Relaxed structures: CaTiO3

In CaTiO3, every Ca atom was replaced by Ba or Pb. Each began in the structure of CaTiO3, and the atoms and the lattice relaxed within its symmetry.

PbTiO3 (Pm-3m), held on the lattice of CaTiO3, relaxed in PBE (Quantum ESPRESSO):
{"group": "Pm-3m", "cell": {"a": 3.878}, "sites": [["O", "3c", 0, 0.5, 0.5], ["Pb", "1a", 0, 0, 0], ["Ti", "1b", 0.5, 0.5, 0.5]]}
